Relaxed structures: Pd4Se3S5

Biaxial strain was applied to Pd4Se3S5 in the (10-10) plane. Positive strain is tensile. Indices refer to the conventional cell of the ordered crystal (R3). On the cubic axes of the simpler crystal in which S and Se aren't told apart, (10-10) is of the type {211}. The atoms and the rest of the lattice relaxed, so that the only stress is the imposed one.

Pd4Se3S5 (R3), relaxed in r2SCAN (VASP):
{"group": "R3", "cell": {"a": 8.575, "c": 10.429}, "sites": [["Pd", "3a", 0, 0, 0.9929], ["Pd", "9b", 0.1599, 0.826, 0.3358], ["S", "3a", 0, 0, 0.4053], ["S", "3a", 0, 0, 0.5988], ["S", "9b", 0.0278, 0.7635, 0.8671], ["Se", "9b", 0.0949, 0.4046, 0.7982]]}

Pd4Se3S5 (R3), relaxed in PBEsol (GPAW):
{"group": "R3", "cell": {"a": 8.461, "c": 10.327}, "sites": [["Pd", "3a", 0, 0, 0.4914], ["Pd", "9b", 0.1584, 0.8242, 0.8361], ["S", "3a", 0, 0, 0.1018], ["S", "3a", 0, 0, 0.9024], ["S", "9b", 0.0248, 0.7622, 0.3683], ["Se", "9b", 0.0922, 0.4069, 0.2971]]}

Pd4Se3S5 (R3), +1% biaxial strain in the (10-10) plane, relaxed in r2SCAN (VASP):
12
Lattice="-3.5404 -4.3285 -2.4804 3.4515 0.0037 -4.8399 3.5404 -4.3322 2.4869" pbc="T T T"
S 2.035 -6.499 -5.055
S -0.782 -4.326 -4.905
Pd 3.38 -4.332 -4.834
Pd -0.021 -2.193 -3.603
Se 4.859 -5.57 -3.071
S 2.074 -3.43 -2.931
Se 1.364 -5.257 -1.896
S -1.415 -3.06 -1.749
Pd 3.519 -2.187 -1.231
Pd 0.028 -8.604 0.014
S 4.275 -4.321 0.075
Se 1.393 -2.164 0.186

Pd4Se3S5 (R3), +1% biaxial strain in the (10-10) plane, relaxed in PBEsol (GPAW):
12
Lattice="-3.4885 -4.2729 -2.4275 3.4534 0.0001 -4.8053 3.4885 -4.273 2.4277" pbc="T T T"
S 2.074 -6.414 -4.989
S -0.708 -4.273 -4.83
Pd 3.366 -4.278 -4.805
Pd 0.011 -2.176 -3.551
Se 4.827 -5.467 -3.055
S 2.086 -3.363 -2.918
Se 1.358 -5.221 -1.872
S -1.383 -3.044 -1.726
Pd 3.497 -2.165 -1.255
Pd 0.029 -8.475 0.008
S 4.204 -4.264 0.028
Se 1.36 -2.135 0.134

Pd4Se3S5 (R3), +2% biaxial strain in the (10-10) plane, relaxed in r2SCAN (VASP):
12
Lattice="-3.5871 -4.3741 -2.4763 3.4629 -0.0017 -4.7706 3.5871 -4.3724 2.4734" pbc="T T T"
S 2.025 -6.572 -4.994
S -0.82 -4.376 -4.866
Pd 3.393 -4.38 -4.768
Pd -0.041 -2.217 -3.565
Se 4.894 -5.634 -3.021
S 2.079 -3.474 -2.899
Se 1.37 -5.308 -1.874
S -1.434 -3.088 -1.739
Pd 3.546 -2.207 -1.203
Pd 0.027 -8.692 0.007
S 4.325 -4.357 0.095
Se 1.411 -2.183 0.184

Pd4Se3S5 (R3), +2% biaxial strain in the (10-10) plane, relaxed in PBEsol (GPAW):
12
Lattice="-3.5295 -4.3172 -2.4119 3.4747 -0.0038 -4.74 3.5296 -4.3133 2.4051" pbc="T T T"
S 2.077 -6.484 -4.927
S -0.735 -4.32 -4.78
Pd 3.389 -4.327 -4.743
Pd 0 -2.199 -3.508
Se 4.871 -5.529 -3.011
S 2.095 -3.401 -2.886
Se 1.371 -5.27 -1.85
S -1.404 -3.075 -1.71
Pd 3.527 -2.184 -1.232
Pd 0.029 -8.561 0.001
S 4.253 -4.299 0.036
Se 1.374 -2.156 0.128

Pd4Se3S5 (R3), +3% biaxial strain in the (10-10) plane, relaxed in r2SCAN (VASP):
12
Lattice="-3.6292 -4.4213 -2.4723 3.4835 -0.0102 -4.7139 3.629 -4.4109 2.4539" pbc="T T T"
S 2.024 -6.65 -4.947
S -0.848 -4.43 -4.831
Pd 3.416 -4.431 -4.718
Pd -0.055 -2.244 -3.534
Se 4.934 -5.701 -2.988
S 2.09 -3.52 -2.876
Se 1.38 -5.359 -1.859
S -1.45 -3.118 -1.729
Pd 3.578 -2.228 -1.183
Pd 0.027 -8.781 -0.01
S 4.374 -4.393 0.102
Se 1.429 -2.2 0.178

Pd4Se3S5 (R3), +3% biaxial strain in the (10-10) plane, relaxed in PBEsol (GPAW):
12
Lattice="-3.5683 -4.3628 -2.3979 3.5004 -0.0102 -4.6819 3.5683 -4.3524 2.3795" pbc="T T T"
S 2.084 -6.557 -4.873
S -0.757 -4.371 -4.733
Pd 3.417 -4.376 -4.689
Pd -0.008 -2.225 -3.47
Se 4.918 -5.594 -2.978
S 2.108 -3.443 -2.859
Se 1.385 -5.319 -1.833
S -1.421 -3.106 -1.697
Pd 3.558 -2.205 -1.215
Pd 0.029 -8.648 -0.01
S 4.302 -4.334 0.036
Se 1.389 -2.175 0.12

Pd4Se3S5 (R3), +3% biaxial strain in the (10-10) plane, other dimensions held, relaxed in r2SCAN (VASP):
12
Lattice="-3.5801 -4.4161 -2.4754 3.5801 0 -4.9508 3.5801 -4.4161 2.4754" pbc="T T T"
S 2.134 -6.631 -5.157
S -0.755 -4.416 -4.961
Pd 3.52 -4.416 -4.949
Pd 0.021 -2.24 -3.667
Se 5.001 -5.703 -3.186
S 2.148 -3.514 -2.994
Se 1.42 -5.341 -1.95
S -1.432 -3.11 -1.755
Pd 3.603 -2.228 -1.286
Pd 0.024 -8.783 0.007
S 4.375 -4.408 0.011
Se 1.423 -2.204 0.182

Pd4Se3S5 (R3), +3% biaxial strain in the (10-10) plane, other dimensions held, relaxed in PBEsol (GPAW):
12
Lattice="-3.5456 -4.3576 -2.4426 3.5456 0 -4.8851 3.5456 -4.3576 2.4426" pbc="T T T"
S 2.131 -6.541 -5.067
S -0.716 -4.358 -4.892
Pd 3.468 -4.359 -4.884
Pd 0.024 -2.217 -3.605
Se 4.943 -5.598 -3.126
S 2.138 -3.442 -2.965
Se 1.398 -5.301 -1.91
S -1.408 -3.095 -1.741
Pd 3.57 -2.205 -1.281
Pd 0.025 -8.652 0.007
S 4.306 -4.349 0.007
Se 1.395 -2.175 0.145
